Relaxed structures: Ti4Mo3Al9

One point defect at a time was put into Ti4Mo3Al9: Ti vacancy (site 2 of 3); Ti vacancy (site 3 of 3); Mo vacancy (site 2 of 2). The perfect cell has 32 atoms. Its lattice was held, and the atoms relaxed.

Ti4Mo3Al9 (P4/mmm), relaxed in r2SCAN (VASP):
{"group": "P4/mmm", "cell": {"a": 5.52, "c": 8.124}, "sites": [["Al", "1d", 0.5, 0.5, 0.5], ["Al", "8r", 0.2485, 0.2485, 0.2505], ["Mo", "1b", 0, 0, 0.5], ["Mo", "2f", 0, 0.5, 0], ["Ti", "1a", 0, 0, 0], ["Ti", "1c", 0.5, 0.5, 0], ["Ti", "2e", 0, 0.5, 0.5]]}

Ti4Mo3Al9 (P4/mmm), relaxed in PBEsol (VASP):
{"group": "P4/mmm", "cell": {"a": 5.476, "c": 8.158}, "sites": [["Al", "1d", 0.5, 0.5, 0.5], ["Al", "8r", 0.2481, 0.2481, 0.2497], ["Mo", "1b", 0, 0, 0.5], ["Mo", "2f", 0, 0.5, 0], ["Ti", "1a", 0, 0, 0], ["Ti", "1c", 0.5, 0.5, 0], ["Ti", "2e", 0, 0.5, 0.5]]}

A neutral Ti vacancy (site 2 of 3) in Ti4Mo3Al9 (P4/mmm), 32-atom cell, relaxed in r2SCAN (VASP):
{"group": "I4/mmm", "cell": {"a": 7.806, "c": 16.248}, "sites": [["Al", "4d", 0, 0.5, 0.25], ["Al", "16n", 0, 0.2456, 0.123], ["Al", "16n", 0, 0.2496, 0.375], ["Mo", "4e", 0, 0, 0.2504], ["Mo", "8h", 0.2494, 0.2494, 0], ["Ti", "2b", 0, 0, 0.5], ["Ti", "4c", 0, 0.5, 0], ["Ti", "8f", 0.25, 0.25, 0.25]]}

A neutral Ti vacancy (site 2 of 3) in Ti4Mo3Al9 (P4/mmm), 32-atom cell, relaxed in PBEsol (VASP):
{"group": "I4/mmm", "cell": {"a": 7.744, "c": 16.315}, "sites": [["Al", "4d", 0, 0.5, 0.25], ["Al", "16n", 0, 0.2457, 0.1226], ["Al", "16n", 0, 0.2491, 0.3754], ["Mo", "4e", 0, 0, 0.2501], ["Mo", "8h", 0.2493, 0.2493, 0], ["Ti", "2b", 0, 0, 0.5], ["Ti", "4c", 0, 0.5, 0], ["Ti", "8f", 0.25, 0.25, 0.25]]}

A neutral Ti vacancy (site 3 of 3) in Ti4Mo3Al9 (P4/mmm), 32-atom cell, relaxed in r2SCAN (VASP):
{"group": "Fmm2", "cell": {"a": 11.039, "b": 16.248, "c": 11.039}, "sites": [["Al", "4a", 0, 0, 0.2667], ["Al", "4a", 0, 0, 0.7284], ["Al", "16e", 0.1252, 0.1259, 0.3746], ["Al", "16e", 0.1252, 0.1259, 0.6207], ["Al", "16e", 0.1271, 0.1229, 0.123], ["Al", "16e", 0.1271, 0.1229, 0.8723], ["Mo", "8b", 0.25, 0.25, 0.2477], ["Mo", "8c", 0, 0.2456, 0.9976], ["Mo", "8d", 0.2436, 0, 0.4977], ["Ti", "4a", 0, 0, 0.9975], ["Ti", "8b", 0.25, 0.25, 0.4976], ["Ti", "8c", 0, 0.25, 0.2476], ["Ti", "8d", 0.25, 0, 0.7477]]}

A neutral Ti vacancy (site 3 of 3) in Ti4Mo3Al9 (P4/mmm), 32-atom cell, relaxed in PBEsol (VASP):
{"group": "Fmm2", "cell": {"a": 10.952, "b": 16.315, "c": 10.952}, "sites": [["Al", "4a", 0, 0, 0.2692], ["Al", "4a", 0, 0, 0.726], ["Al", "16e", 0.1257, 0.1264, 0.6207], ["Al", "16e", 0.1257, 0.1264, 0.3746], ["Al", "16e", 0.1269, 0.1232, 0.8727], ["Al", "16e", 0.1269, 0.1232, 0.1226], ["Mo", "8b", 0.25, 0.25, 0.2477], ["Mo", "8c", 0, 0.2466, 0.9976], ["Mo", "8d", 0.2439, 0, 0.4977], ["Ti", "4a", 0, 0, 0.9976], ["Ti", "8b", 0.25, 0.25, 0.4977], ["Ti", "8c", 0, 0.25, 0.2476], ["Ti", "8d", 0.25, 0, 0.7477]]}

A neutral Mo vacancy (site 2 of 2) in Ti4Mo3Al9 (P4/mmm), 32-atom cell, relaxed in r2SCAN (VASP):
{"group": "Fmmm", "cell": {"a": 11.039, "b": 11.039, "c": 16.248}, "sites": [["Al", "8c", 0, 0.25, 0.25], ["Al", "32p", 0.125, 0.1252, 0.1244], ["Al", "32p", 0.1258, 0.124, 0.3747], ["Mo", "4b", 0, 0, 0.5], ["Mo", "8d", 0.25, 0, 0.25], ["Mo", "8e", 0.25, 0.25, 0], ["Ti", "8f", 0.25, 0.25, 0.25], ["Ti", "8g", 0.2488, 0, 0.5], ["Ti", "8h", 0, 0.2499, 0.5], ["Ti", "8i", 0, 0, 0.2481]]}

A neutral Mo vacancy (site 2 of 2) in Ti4Mo3Al9 (P4/mmm), 32-atom cell, relaxed in PBEsol (VASP):
{"group": "Fmmm", "cell": {"a": 10.952, "b": 10.952, "c": 16.315}, "sites": [["Al", "8c", 0, 0.25, 0.25], ["Al", "32p", 0.1253, 0.1248, 0.1239], ["Al", "32p", 0.126, 0.1239, 0.375], ["Mo", "4b", 0, 0, 0.5], ["Mo", "8d", 0.25, 0, 0.25], ["Mo", "8e", 0.25, 0.25, 0], ["Ti", "8f", 0.25, 0.25, 0.25], ["Ti", "8g", 0.2482, 0, 0.5], ["Ti", "8h", 0, 0.2499, 0], ["Ti", "8i", 0, 0, 0.2475]]}
